Relaxed structures from a DFT study of Bi on Si's site in Si2ON2 (Cmc21)

They can include metastable forms and reference structures, such as a clean host or a free molecule. Learned potentials proposed many of the starting structures, and made any amorphous part.

A periodic cell (BiN64O32Si63, charge +1), relaxed in r2SCAN:
160
Lattice="-8.8846 0 9.712 8.8846 0 9.712 -8.8846 11.0019 0" pbc="T T T"
N -6.309 7.479 0.732
Si -1.57 4.665 2.412
Si -5.985 7.378 2.424
Si -2.964 1.938 2.457
Si -7.327 10.103 2.49
O -4.418 7.077 2.697
O -8.914 9.884 2.737
N 1.964 0.665 3.134
N -1.986 0.703 3.162
N -2.519 3.444 3.17
N -6.938 6.162 3.168
N -6.377 8.882 3.196
Si -1.58 0.839 4.831
Si 1.572 0.815 4.827
Si -5.999 3.588 4.796
Si -2.864 3.598 4.847
Si -7.309 6.309 4.844
Si -1.558 6.338 4.842
Si -11.754 9.084 4.849
Si -5.996 9.05 4.865
O 0.001 1.146 5.043
O -4.438 3.933 5.085
O -8.874 6.652 5.099
O -4.433 9.404 5.111
N -6.326 2.055 5.515
N -2.481 2.088 5.598
N 2.498 2.051 5.583
N -6.949 4.789 5.591
N -1.933 4.832 5.598
N -6.367 7.537 5.602
N -2.488 7.573 5.602
N -10.835 10.335 5.596
N -6.945 10.301 5.58
Si -5.938 1.953 7.167
Si -2.822 1.933 7.272
Si 2.852 1.902 7.261
Si -7.327 4.647 7.262
Si -1.558 4.685 7.268
Si 1.571 4.659 7.26
Si -11.741 7.425 7.275
Si -6.006 7.396 7.274
Si -2.864 7.416 7.274
Si -10.455 10.174 7.268
Si -7.317 10.152 7.258
Si -1.592 10.179 7.289
O -4.402 1.616 7.512
O 4.426 1.587 7.501
O -8.893 4.307 7.528
O 0.005 4.348 7.512
O -4.433 7.079 7.528
O -8.887 9.824 7.499
N -6.914 0.651 7.732
N -1.922 0.683 8.031
N 1.93 0.661 8.013
N -6.393 3.389 8.032
N -2.456 3.434 8.03
N 2.475 3.406 8.011
N -10.818 6.183 8.032
N -6.942 6.151 8.021
N -1.926 6.189 8.032
N 1.954 6.162 8.014
N -11.387 8.939 8.028
N -6.383 8.914 8.01
N -2.499 8.928 8.034
Si -1.569 0.834 9.708
Si 1.572 0.814 9.689
Bi -7.466 0.902 9.681
Si 7.058 0.871 9.735
Si -2.809 3.605 9.7
Si 2.827 3.574 9.684
Si 5.918 3.624 9.697
Si -5.913 3.667 9.677
Si -10.467 6.323 9.708
Si -7.322 6.321 9.692
Si -1.545 6.345 9.703
Si 1.57 6.301 9.685
Si -14.877 8.975 9.672
Si -11.754 9.085 9.701
Si -6.016 9.068 9.684
Si -2.879 9.062 9.704
O 4.367 4.043 9.905
O -4.364 4.053 9.879
O 0.021 6.721 9.935
O -13.341 9.422 9.921
O -4.445 9.409 9.941
O 0.004 1.159 9.959
O -8.891 6.633 9.959
O -9.287 1.597 10.179
N 2.527 2.047 10.437
N -6.93 4.811 10.445
N 1.855 4.779 10.435
N -6.374 7.551 10.429
N -6.953 10.301 10.434
N -2.507 2.08 10.464
N 6.08 2.07 10.457
N -6.104 2.169 10.524
N -10.85 4.806 10.456
N -1.874 4.828 10.462
N -11.393 7.573 10.458
N -2.492 7.568 10.462
N -15.918 10.069 10.512
N -10.84 10.33 10.462
N -1.955 10.325 10.459
Si 2.836 1.911 12.123
Si -7.307 4.654 12.122
Si -1.56 4.687 12.145
Si 1.547 4.664 12.119
Si -11.738 7.423 12.138
Si -6.007 7.398 12.101
Si -2.87 7.421 12.134
Si -7.321 10.147 12.105
Si -10.445 10.168 12.131
Si -1.602 10.191 12.147
Si -5.921 1.93 12.216
Si -2.823 1.928 12.152
O -8.88 4.317 12.352
O -0.006 4.337 12.432
O -4.439 7.067 12.365
O -8.884 9.788 12.355
O -4.375 1.568 12.501
O 4.38 1.579 12.503
N 1.889 0.671 12.847
N 2.494 3.436 12.848
N -6.362 8.916 12.84
N -1.877 0.69 12.886
N -6.365 3.434 12.906
N -2.497 3.45 12.889
N -10.795 6.186 12.877
N -6.947 6.169 12.864
N -1.932 6.196 12.892
N -11.387 8.942 12.89
N -2.519 8.939 12.882
Si 1.573 0.814 14.526
Si -7.309 6.315 14.538
Si -5.994 9.043 14.505
Si -1.546 0.834 14.569
Si -6.007 3.578 14.577
Si -2.864 3.587 14.563
Si -1.563 6.334 14.567
Si -11.745 9.083 14.565
O 0.021 1.165 14.848
O -4.436 3.898 14.829
O -8.871 6.665 14.805
O -4.443 9.406 14.803
N -6.979 10.258 15.222
N -2.484 2.074 15.312
N -6.947 4.811 15.304
N -1.94 4.825 15.322
N -6.358 7.543 15.282
N -2.487 7.579 15.316
N -10.813 10.325 15.323
Si -7.326 10.079 16.877
Si -2.896 1.937 16.972
Si -1.58 4.667 16.996
Si -5.997 7.382 16.954
O -4.428 7.087 17.227
O -8.889 9.888 17.273
N -2.533 3.437 17.749
N -6.397 8.894 17.711
N -1.99 0.686 17.757

A periodic cell (BiN64O32Si63, charge -1), relaxed in r2SCAN:
160
Lattice="-8.8846 0 9.712 8.8846 0 9.712 -8.8846 11.0019 0" pbc="T T T"
N -6.361 7.542 0.731
O -0.611 1.298 1.091
Si -1.579 4.658 2.428
Si -6.025 7.438 2.408
Si -7.359 10.183 2.379
Si -3.006 1.935 2.484
O -4.451 7.118 2.696
O -8.936 9.895 2.722
N 1.969 0.679 3.148
N -2.112 0.659 3.237
N -2.516 3.437 3.191
N -6.95 6.192 3.168
N -6.419 8.938 3.168
Si -1.596 0.827 4.848
Si 1.57 0.811 4.812
Si -5.994 3.581 4.801
Si -7.309 6.312 4.846
Si -6.024 9.072 4.833
Si -2.853 3.602 4.868
Si -1.561 6.348 4.852
Si -11.762 9.082 4.873
O -0.008 1.116 5.035
O -4.43 3.937 5.085
O -8.878 6.643 5.116
O -4.449 9.406 5.108
N -6.303 2.049 5.501
N 2.486 2.044 5.602
N -2.416 2.118 5.625
N -6.943 4.79 5.591
N -1.938 4.85 5.619
N -6.371 7.549 5.591
N -2.48 7.587 5.623
N -10.858 10.333 5.638
N -6.953 10.307 5.593
Si -5.877 1.893 7.162
Si 2.856 1.893 7.272
Si -2.745 1.97 7.293
Si -7.307 4.619 7.268
Si -1.536 4.708 7.284
Si 1.597 4.659 7.262
Si -11.744 7.424 7.303
Si -6.018 7.398 7.266
Si -2.856 7.437 7.293
Si -10.469 10.171 7.3
Si -7.331 10.155 7.26
Si -1.547 10.217 7.363
O 4.433 1.575 7.515
O -4.312 1.762 7.495
O -8.889 4.306 7.538
O 0.028 4.385 7.497
O -4.435 7.12 7.526
O -8.899 9.825 7.517
N -6.578 0.519 7.729
N 1.927 0.657 8.03
N -6.377 3.365 8.019
N 2.469 3.394 8.025
N -6.939 6.141 8.015
N 1.977 6.145 8.027
N -6.426 8.901 8.012
N -1.906 0.685 8.061
N -2.355 3.441 8.077
N -10.82 6.184 8.061
N -1.943 6.194 8.053
N -11.397 8.937 8.061
N -2.475 8.939 8.065
Bi -7.756 1.185 9.481
Si -1.578 0.832 9.741
Si 1.567 0.817 9.705
Si -5.884 3.608 9.688
Si -2.793 3.608 9.721
Si 2.801 3.597 9.7
Si 5.859 3.622 9.733
Si -10.483 6.316 9.738
Si -7.327 6.284 9.689
Si -1.554 6.342 9.725
Si 1.568 6.337 9.688
Si -6.072 9.044 9.684
Si -2.929 9.03 9.725
Si -14.961 9.095 9.682
Si -11.797 9.089 9.728
O -4.34 4.088 9.837
Si 7.007 0.865 9.912
O 4.324 4.126 9.902
O 0.007 6.739 9.909
O -4.503 9.334 9.911
O -13.37 9.406 9.935
O -0.001 1.157 9.984
O -8.899 6.592 9.965
N -6.915 4.789 10.439
N 1.816 4.8 10.443
N -6.421 7.535 10.435
N -15.945 10.253 10.432
N -6.971 10.299 10.443
N -6.089 2.146 10.504
N -2.504 2.084 10.499
N 2.513 2.061 10.452
N 5.906 2.07 10.47
N -10.882 4.799 10.48
N -1.857 4.823 10.496
N -2.521 7.538 10.484
N -11.391 7.58 10.488
N -10.866 10.332 10.494
N -2.122 10.283 10.521
Si 2.809 1.927 12.144
Si -7.299 4.634 12.115
Si 1.538 4.692 12.131
Si -6.021 7.389 12.099
Si -7.332 10.148 12.12
Si -5.933 1.916 12.155
Si -2.839 1.922 12.187
Si -1.565 4.683 12.18
Si -11.763 7.433 12.163
Si -2.88 7.417 12.162
Si -10.456 10.169 12.16
Si -1.625 10.201 12.16
O -8.884 4.339 12.354
O -4.453 7.059 12.365
O -8.895 9.774 12.361
O -4.382 1.57 12.537
O -0.008 4.354 12.483
O 4.336 1.605 12.574
N 2.485 3.463 12.849
N -6.362 8.909 12.829
N -1.879 0.688 12.928
N 1.857 0.679 12.85
N -6.366 3.424 12.907
N -2.492 3.441 12.928
N -10.826 6.183 12.895
N -6.948 6.156 12.863
N -1.951 6.186 12.925
N -11.391 8.946 12.927
N -2.51 8.915 12.921
Si -7.3 6.301 14.538
Si -6.011 9.024 14.504
Si -1.536 0.837 14.614
Si 1.584 0.795 14.55
Si -6.009 3.554 14.57
Si -2.862 3.575 14.605
Si -1.57 6.332 14.595
Si -11.751 9.105 14.604
O -8.868 6.653 14.802
O -4.458 9.389 14.812
O 0.031 1.173 14.877
O -4.438 3.87 14.851
N -7.032 10.206 15.177
N -6.932 4.8 15.305
N -6.346 7.516 15.282
N -2.482 7.58 15.348
N -2.463 2.076 15.374
N -1.95 4.826 15.356
N -10.826 10.344 15.388
Si -7.237 10.119 16.887
Si -2.875 1.927 17.044
Si -1.581 4.665 17.031
Si -5.993 7.378 16.969
O -4.422 7.06 17.227
O -8.835 9.979 17.278
N -6.414 8.852 17.712
N -2.546 3.45 17.79
N -1.954 0.715 17.875

A periodic cell (BiN64O32Si63, charge -3), relaxed in r2SCAN:
160
Lattice="-8.8846 0 9.712 8.8846 0 9.712 -8.8846 11.0019 0" pbc="T T T"
N -6.325 7.538 0.733
O -1.013 1.346 1.781
Si -2.661 1.81 2.361
Si -1.539 4.61 2.42
Si -6.022 7.465 2.417
Si -7.361 10.206 2.359
Si -10.469 10.205 2.5
O -4.452 7.11 2.727
O -8.908 9.891 2.832
N 1.943 0.696 3.182
N -2.35 3.337 3.203
N -6.96 6.212 3.163
N -6.409 8.952 3.19
N -2.374 0.428 3.439
Si 1.511 0.828 4.819
Si -2.813 3.51 4.836
Si -5.946 3.62 4.808
Si -7.305 6.352 4.838
Si -6.028 9.106 4.838
Si -1.672 0.729 4.919
Si -1.574 6.283 4.86
Si -11.734 9.041 4.87
Si -2.86 9.052 4.875
O -0.078 1.095 5.047
O -4.372 3.943 5.032
O -8.887 6.628 5.103
O -4.437 9.39 5.101
N -6.302 2.119 5.553
N 2.408 2.084 5.613
N -1.914 4.772 5.62
N -6.873 4.858 5.586
N -2.504 7.525 5.62
N -6.4 7.598 5.61
N -6.949 10.342 5.622
N -2.495 2.039 5.68
N -10.814 10.227 5.719
Si -5.976 1.96 7.248
Si -2.859 1.882 7.332
Si 2.831 1.943 7.269
Si -1.566 4.635 7.291
Si -7.244 4.709 7.258
Si 1.577 4.705 7.28
Si -11.763 7.385 7.31
Si -2.866 7.386 7.297
Si -6.014 7.452 7.275
Si -7.308 10.193 7.291
Si -1.576 10.158 7.325
O -8.837 4.384 7.445
Si -10.443 10.113 7.361
O 4.402 1.628 7.469
O 0.012 4.355 7.532
O -4.449 7.084 7.52
O -4.429 1.554 7.564
O -8.86 9.822 7.607
N -7.069 0.824 7.83
N 1.921 0.704 8.049
N 2.472 3.448 8.03
N -6.219 3.531 7.986
N -6.959 6.231 8.03
N 1.929 6.215 8.033
N -6.358 8.963 8.034
N -1.935 0.635 8.091
N 6.862 0.612 8.082
N -2.451 3.385 8.075
N -10.842 6.135 8.056
N -1.959 6.132 8.055
N -11.364 8.87 8.099
N -2.483 8.876 8.059
Bi -8.298 1.883 9.33
Si 1.592 0.858 9.73
Si 5.91 3.545 9.681
Si -5.917 3.616 9.717
Si -2.81 3.552 9.743
Si 2.847 3.621 9.698
Si -10.482 6.265 9.732
Si -7.316 6.348 9.709
Si -1.557 6.294 9.726
Si 1.577 6.357 9.715
Si -2.866 9.016 9.737
Si -6.015 9.096 9.712
Si -1.562 0.787 9.756
Si -11.786 9.037 9.755
Si -14.968 9.155 9.753
Si 7.266 0.799 9.922
O 4.385 4.108 9.863
O -0.001 6.695 9.945
O 0.009 1.144 10
O -4.349 3.982 9.972
O -8.903 6.606 9.961
O -13.338 9.397 9.977
O -4.442 9.352 9.955
N 5.993 1.991 10.294
N -2.494 2.03 10.499
N 2.53 2.102 10.457
N -6.32 2.163 10.473
N -10.844 4.742 10.466
N -1.849 4.767 10.485
N 1.868 4.82 10.453
N -6.848 4.882 10.459
N -11.402 7.514 10.495
N -2.53 7.487 10.473
N -6.426 7.608 10.472
N -15.947 10.248 10.467
N -1.988 10.216 10.531
N -10.81 10.269 10.497
N -6.913 10.35 10.473
Si -6.031 1.914 12.1
Si 2.97 1.963 12.133
Si -7.248 4.69 12.123
Si 1.569 4.691 12.138
Si -6.009 7.443 12.137
Si -2.885 1.879 12.17
Si -1.554 4.626 12.173
Si -11.761 7.377 12.169
Si -2.858 7.382 12.158
Si -10.432 10.139 12.167
Si -7.269 10.213 12.153
O -8.828 4.4 12.318
O -4.449 1.579 12.422
O 4.521 1.746 12.396
O -4.446 7.076 12.37
O -8.844 9.866 12.397
O 0.014 4.325 12.454
N -1.942 0.642 12.917
N 1.999 0.722 12.885
N -6.361 3.449 12.904
N -2.492 3.389 12.917
N 2.529 3.479 12.863
N -10.841 6.12 12.903
N -1.959 6.122 12.913
N -6.926 6.207 12.899
N -2.44 8.833 12.935
N -11.342 8.885 12.919
N -6.35 8.956 12.892
Si -1.544 0.795 14.591
Si 1.627 0.857 14.572
Si -2.869 3.529 14.594
Si -6.029 3.57 14.57
Si -7.303 6.345 14.568
Si -1.578 6.296 14.58
Si -6.001 9.095 14.577
O 0.032 1.159 14.784
O -4.445 3.845 14.846
O -8.887 6.642 14.798
O -4.423 9.364 14.832
N -2.481 2.025 15.344
N -6.926 4.84 15.324
N -1.94 4.782 15.323
N -6.396 7.588 15.33
N -10.806 10.282 15.336
N -6.923 10.332 15.306
N -2.506 7.517 15.353
Si -2.878 1.865 17.03
Si -1.556 4.64 16.992
Si -6.026 7.479 17.014
Si -7.323 10.244 17.017
O -4.458 7.095 17.249
O -8.885 9.822 17.212
N -2.488 3.409 17.73
N -6.365 8.993 17.746

A periodic cell (BiN64O32Si63, charge -2, atomic moments summing to 0.6 μB), relaxed in r2SCAN:
160
Lattice="-8.8846 0 9.712 8.8846 0 9.712 -8.8846 11.0019 0" pbc="T T T"
N -6.367 7.569 0.74
O -1.047 1.607 1.451
Si -2.79 1.887 2.345
Si -1.565 4.634 2.416
Si -6.039 7.462 2.421
Si -7.354 10.208 2.385
O -4.466 7.132 2.716
O -8.931 9.916 2.738
N 1.942 0.706 3.174
N -2.429 3.382 3.181
N -6.964 6.209 3.172
N -6.429 8.955 3.189
N -2.219 0.539 3.324
Si 1.525 0.835 4.827
Si -2.85 3.545 4.834
Si -5.98 3.608 4.814
Si -7.317 6.337 4.85
Si -6.039 9.099 4.847
Si -1.65 0.779 4.882
Si -1.585 6.31 4.857
Si -11.754 9.055 4.88
Si -2.875 9.082 4.884
O -0.059 1.113 5.05
O -4.411 3.952 5.056
O -8.893 6.645 5.111
O -4.454 9.403 5.101
N -6.316 2.095 5.544
N 2.423 2.082 5.616
N -6.925 4.83 5.601
N -1.942 4.801 5.614
N -6.402 7.583 5.608
N -2.511 7.557 5.623
N -6.962 10.337 5.615
N -2.489 2.069 5.65
N -10.845 10.278 5.677
Si -5.972 1.934 7.231
Si -2.842 1.918 7.311
Si 2.824 1.928 7.277
Si -7.297 4.662 7.278
Si -1.575 4.666 7.284
Si 1.566 4.695 7.279
Si -11.765 7.404 7.309
Si -6.038 7.431 7.279
Si -2.882 7.415 7.297
Si -10.47 10.148 7.332
Si -7.335 10.188 7.284
Si -1.576 10.188 7.346
O -4.41 1.62 7.539
O 4.399 1.59 7.468
O -8.883 4.327 7.517
O -0.001 4.374 7.522
O -4.463 7.109 7.532
O -8.894 9.832 7.568
N -6.931 0.697 7.791
N 2.454 3.434 8.033
N -6.323 3.455 8.021
N -6.977 6.193 8.028
N 1.931 6.199 8.036
N -6.41 8.942 8.03
N -1.943 0.662 8.08
N 1.906 0.694 8.051
N -2.435 3.407 8.07
N -10.84 6.162 8.059
N -1.971 6.163 8.052
N -11.392 8.905 8.08
N -2.504 8.918 8.066
Bi -8.039 1.337 9.559
Si 1.568 0.857 9.73
Si -5.91 3.603 9.717
Si -2.825 3.588 9.732
Si 2.805 3.634 9.705
Si 5.818 3.591 9.689
Si -10.499 6.277 9.739
Si -7.339 6.309 9.708
Si -1.571 6.323 9.722
Si 1.552 6.368 9.708
Si -2.914 9.033 9.736
Si -14.967 9.149 9.721
Si -11.792 9.062 9.746
Si -6.064 9.076 9.705
Si -1.586 0.819 9.752
Si 7 0.876 9.895
O -4.357 4.077 9.892
O 4.317 4.204 9.871
O -0.018 6.739 9.93
O -4.49 9.347 9.942
O -0.012 1.165 10.001
O -8.92 6.59 9.979
O -13.356 9.411 9.963
N 5.72 2.008 10.296
N -6.122 2.135 10.508
N -2.528 2.062 10.503
N 2.509 2.106 10.464
N -10.886 4.751 10.467
N -6.899 4.827 10.459
N -1.859 4.798 10.488
N 1.815 4.831 10.453
N -11.414 7.54 10.49
N -2.539 7.522 10.48
N -6.441 7.572 10.457
N -15.926 10.295 10.467
N -10.834 10.301 10.496
N -6.952 10.338 10.464
N -2.079 10.28 10.53
Si 2.921 1.957 12.146
Si -7.282 4.667 12.129
Si 1.545 4.697 12.141
Si -6.029 7.419 12.12
Si -7.297 10.195 12.144
Si -5.958 1.926 12.151
Si -2.87 1.903 12.188
Si -1.565 4.655 12.174
Si -11.774 7.407 12.167
Si -2.884 7.389 12.159
Si -10.443 10.156 12.166
Si -1.629 10.175 12.192
O -8.863 4.387 12.349
O -4.463 7.061 12.366
O -8.866 9.831 12.39
O 4.458 1.697 12.502
O -0.005 4.343 12.476
O -4.409 1.569 12.556
N -1.907 0.669 12.919
N 1.945 0.713 12.871
N -6.365 3.447 12.918
N -2.499 3.421 12.921
N 2.504 3.48 12.863
N -10.85 6.152 12.898
N -6.951 6.19 12.887
N -1.964 6.153 12.918
N -11.363 8.915 12.926
N -6.357 8.937 12.862
N -2.487 8.862 12.933
Si -6.011 9.064 14.541
Si -1.546 0.82 14.6
Si 1.607 0.84 14.561
Si -6.029 3.576 14.582
Si -2.873 3.559 14.597
Si -7.319 6.332 14.558
Si -1.581 6.314 14.587
O 0.026 1.16 14.826
O -8.896 6.652 14.803
O -4.444 9.375 14.823
O -4.448 3.866 14.859
N -6.968 10.283 15.241
N -6.942 4.833 15.324
N -1.944 4.805 15.339
N -6.39 7.564 15.313
N -2.476 2.058 15.352
N -2.505 7.544 15.353
N -10.841 10.325 15.369
Si -7.305 10.18 16.939
Si -2.901 1.913 17.021
Si -1.584 4.652 17.015
Si -6.022 7.442 16.997
O -4.454 7.082 17.241
O -8.886 9.849 17.213
N -2.561 3.444 17.745
N -6.388 8.948 17.732
N -1.986 0.69 17.833

A periodic cell (BiN64O32Si63, atomic moments summing to 0.8 μB), relaxed in r2SCAN:
160
Lattice="-8.8846 0 9.712 8.8846 0 9.712 -8.8846 11.0019 0" pbc="T T T"
N -6.316 7.473 0.726
Si -1.581 4.655 2.415
Si -5.998 7.38 2.414
Si -7.323 10.111 2.442
Si -3.013 1.935 2.47
O -4.427 7.079 2.7
O -8.921 9.898 2.714
N 1.976 0.645 3.145
N -2.033 0.694 3.176
N -2.534 3.439 3.172
N -6.943 6.153 3.164
N -6.399 8.874 3.191
Si -1.584 0.836 4.827
Si 1.575 0.792 4.818
Si -6.004 3.569 4.795
Si -7.307 6.294 4.841
Si -1.558 6.338 4.843
Si -2.866 3.598 4.851
Si -6.01 9.037 4.854
Si -11.756 9.081 4.854
O 0.001 1.12 5.031
O -4.442 3.926 5.082
O -8.873 6.638 5.103
O -4.443 9.39 5.111
N -6.319 2.037 5.505
N 2.492 2.029 5.59
N -2.448 2.102 5.603
N -6.956 4.772 5.589
N -1.945 4.839 5.605
N -6.364 7.519 5.599
N -2.479 7.577 5.61
N -10.849 10.337 5.605
N -6.95 10.283 5.586
Si -5.916 1.914 7.165
Si -2.788 1.945 7.274
Si 2.85 1.881 7.264
Si -7.324 4.617 7.264
Si 1.576 4.64 7.257
Si -1.555 4.691 7.272
Si -11.74 7.419 7.281
Si -6.01 7.38 7.272
Si -2.858 7.425 7.281
Si -7.324 10.136 7.258
Si -10.461 10.172 7.274
Si -1.572 10.2 7.319
O 4.428 1.571 7.5
O -4.36 1.669 7.487
O -8.901 4.298 7.529
O 0.007 4.352 7.501
O -4.43 7.092 7.531
O -8.895 9.811 7.502
N -6.738 0.564 7.727
N 1.933 0.639 8.022
N -1.908 0.683 8.039
N -6.399 3.359 8.021
N -2.424 3.435 8.045
N 2.459 3.379 8.017
N -6.94 6.13 8.017
N 1.966 6.133 8.014
N -10.814 6.181 8.041
N -1.928 6.191 8.037
N -11.388 8.933 8.034
N -6.404 8.891 8.013
N -2.487 8.936 8.044
Bi -7.66 0.952 9.608
Si -1.568 0.831 9.719
Si 1.576 0.799 9.696
Si -5.923 3.599 9.683
Si -2.816 3.602 9.704
Si 2.806 3.574 9.69
Si 5.864 3.626 9.71
Si -10.47 6.307 9.719
Si -7.32 6.281 9.69
Si -1.549 6.345 9.708
Si 1.569 6.298 9.682
Si -14.907 9.001 9.678
Si -6.036 9.042 9.684
Si -11.763 9.077 9.708
Si -2.89 9.061 9.711
Si 6.996 0.909 9.808
O -4.373 4.034 9.861
O 4.327 4.11 9.887
O 0.016 6.722 9.921
O -13.343 9.388 9.916
O -4.466 9.373 9.929
O 0.009 1.145 9.971
O -8.89 6.599 9.962
N 2.529 2.039 10.444
N -6.93 4.777 10.441
N 1.813 4.766 10.432
N -6.386 7.523 10.425
N -6.96 10.283 10.437
O -9.476 1.651 10.475
N -6.137 2.12 10.501
N -2.496 2.082 10.474
N 5.901 2.062 10.458
N -10.877 4.793 10.464
N -1.888 4.832 10.473
N -11.381 7.567 10.468
N -2.492 7.568 10.469
N -15.894 10.117 10.495
N -10.849 10.328 10.47
N -2.014 10.331 10.477
Si 2.814 1.902 12.137
Si -7.309 4.626 12.117
Si 1.531 4.659 12.119
Si -11.747 7.422 12.145
Si -6.011 7.375 12.094
Si -2.87 7.419 12.141
Si -7.329 10.129 12.109
Si -10.452 10.164 12.138
Si -1.61 10.197 12.148
Si -5.937 1.9 12.168
Si -2.835 1.92 12.158
Si -1.574 4.681 12.154
O -8.89 4.324 12.358
O -0.021 4.333 12.448
O -4.439 7.056 12.357
O -8.893 9.766 12.352
O -4.382 1.56 12.492
O 4.343 1.576 12.575
N 1.864 0.656 12.847
N 2.475 3.433 12.847
N -6.365 8.892 12.83
N -1.879 0.686 12.899
N -6.375 3.405 12.9
N -2.507 3.443 12.899
N -6.942 6.145 12.86
N -10.806 6.182 12.882
N -1.939 6.19 12.902
N -11.391 8.94 12.902
N -2.517 8.932 12.891
Si 1.575 0.789 14.537
Si -7.304 6.288 14.534
Si -6.002 9.014 14.498
Si -1.546 0.831 14.583
Si -6.015 3.546 14.566
Si -2.87 3.58 14.575
Si -1.564 6.329 14.574
Si -11.75 9.088 14.579
O -4.446 3.875 14.833
O -8.867 6.649 14.801
O -4.451 9.385 14.8
O 0.023 1.154 14.861
N -7.002 10.213 15.193
N -2.476 2.075 15.332
N -6.949 4.783 15.299
N -1.953 4.824 15.333
N -6.347 7.509 15.277
N -2.479 7.578 15.324
N -10.827 10.332 15.35
Si -7.283 10.077 16.874
Si -2.891 1.933 16.994
Si -1.589 4.66 17.009
Si -5.993 7.361 16.957
O -4.421 7.062 17.22
O -8.865 9.928 17.268
N -6.407 8.853 17.708
N -1.974 0.707 17.805
N -2.556 3.442 17.765

A periodic cell (BiN64O32Si63, charge -4, atomic moments summing to 0.7 μB), relaxed in r2SCAN:
160
Lattice="-8.8846 0 9.712 8.8846 0 9.712 -8.8846 11.0019 0" pbc="T T T"
N -6.324 7.518 0.747
O -1.043 2.621 1.985
Si -1.444 4.273 2.348
Si -2.707 1.97 2.355
Si -6.006 7.434 2.427
Si -7.31 10.198 2.353
O -4.442 7.078 2.703
O -8.891 9.878 2.727
N -2.061 0.57 3.206
N 1.989 0.694 3.166
N -2.761 3.498 3.225
N -6.94 6.181 3.19
N -6.411 8.921 3.2
Si -1.624 0.768 4.832
Si 1.55 0.82 4.805
Si -1.561 6.217 4.763
Si -2.865 8.975 4.817
Si -6.026 9.068 4.846
Si -2.948 3.541 4.875
Si -6.007 3.57 4.904
Si -7.32 6.318 4.86
O -0.037 1.087 5.07
O -8.9 6.639 5.093
O -4.433 9.326 5.095
O -4.473 3.917 5.306
N -2.542 2.006 5.612
N -6.389 2.077 5.631
N 2.413 2.074 5.623
N -1.927 4.739 5.599
N -6.961 4.82 5.624
N -2.499 7.462 5.573
N -6.423 7.569 5.627
N -10.833 10.252 5.622
N -6.923 10.329 5.617
Si -2.878 7.32 7.244
Si -1.603 10.066 7.243
Si -2.915 1.854 7.281
Si 2.796 1.915 7.278
Si -1.562 4.599 7.255
Si -7.291 4.655 7.313
Si 1.585 4.682 7.29
Si -11.764 7.356 7.286
Si -6.036 7.406 7.289
Si -10.471 10.116 7.289
Si -7.32 10.169 7.278
O 4.366 1.587 7.448
Si -6.09 1.897 7.359
O -4.483 1.558 7.544
O -8.878 4.323 7.512
O 0.018 4.347 7.518
O -4.465 7.043 7.495
O -8.887 9.819 7.525
N -7.17 0.78 7.947
N 6.742 0.518 7.955
N -1.98 0.611 8.049
N -2.421 3.332 8.034
N -10.853 6.101 8.028
N -1.961 6.091 8.034
N -2.511 8.814 8.014
N -11.362 8.854 8.041
N -6.398 8.926 8.04
N 1.902 0.672 8.061
N 2.447 3.41 8.055
N -6.313 3.477 8.064
N -6.969 6.188 8.058
N 1.953 6.178 8.054
Si 5.928 3.488 9.646
Si 7.072 0.733 9.652
Si -1.609 0.773 9.72
Si 1.561 0.835 9.743
Si -5.806 3.619 9.743
Si -2.809 3.564 9.694
Si 2.844 3.575 9.719
Si -10.488 6.207 9.723
Si -7.322 6.294 9.742
Si -1.533 6.259 9.693
Si 1.598 6.326 9.73
Si -11.771 8.997 9.715
Si -2.889 8.964 9.689
Si -14.946 9.125 9.744
Si -6.047 9.062 9.716
O 4.392 4.02 9.848
O -4.276 4.236 9.782
Bi -8.393 1.806 9.912
O -8.909 6.565 9.95
O 0.017 6.672 9.925
O -4.462 9.298 9.923
O -13.321 9.358 9.933
O -0.03 1.128 9.97
N 5.937 1.893 10.286
N -10.836 4.684 10.404
N -11.404 7.477 10.449
N -2.502 7.461 10.448
N -2.55 2.023 10.475
N 2.497 2.071 10.496
N -5.782 2.174 10.516
N -1.781 4.728 10.457
N -6.835 4.833 10.499
N 1.902 4.795 10.485
N -6.44 7.578 10.492
N -15.892 10.234 10.469
N -10.812 10.242 10.456
N -2.023 10.203 10.466
N -6.926 10.328 10.484
Si -5.873 1.913 12.125
Si -1.51 4.606 12.145
Si -11.729 7.285 12.136
Si -2.834 7.364 12.128
Si -10.432 10.09 12.127
Si -1.578 10.137 12.133
Si -2.864 1.856 12.168
Si 2.964 1.907 12.176
Si -7.21 4.684 12.17
Si 1.615 4.654 12.173
Si -5.987 7.436 12.151
Si -7.282 10.184 12.169
O -4.413 7.092 12.347
O 4.501 1.562 12.411
O -8.849 9.791 12.373
O 0.05 4.297 12.47
O -8.775 4.603 12.495
O -4.362 1.517 12.678
N -10.816 6.047 12.833
N -1.882 0.614 12.859
N 1.954 0.692 12.917
N -6.334 3.422 12.929
N -2.464 3.382 12.883
N 2.572 3.44 12.92
N -1.93 6.111 12.885
N -6.823 6.191 12.941
N -11.357 8.841 12.864
N -2.452 8.845 12.902
N -6.345 8.944 12.906
Si -1.556 0.739 14.544
Si 1.592 0.82 14.614
Si -2.861 3.506 14.553
Si -6.012 3.557 14.584
Si -7.295 6.321 14.576
Si -1.576 6.268 14.564
Si -2.862 9.018 14.56
Si -6.023 9.08 14.599
O -0.003 1.112 14.804
O -4.423 3.84 14.849
O -8.881 6.596 14.794
O -4.431 9.352 14.813
N -2.508 1.979 15.275
N -1.921 4.747 15.301
N -6.898 4.824 15.346
N -2.519 7.494 15.318
N -6.404 7.572 15.347
N -10.813 10.217 15.266
N -6.947 10.301 15.34
Si -2.934 1.837 16.934
Si -1.576 4.596 16.985
Si -6.034 7.458 17.023
Si -7.359 10.242 17.066
O -4.459 7.083 17.236
O -8.925 9.757 17.204
N -2.536 3.349 17.675
N -6.393 8.959 17.757
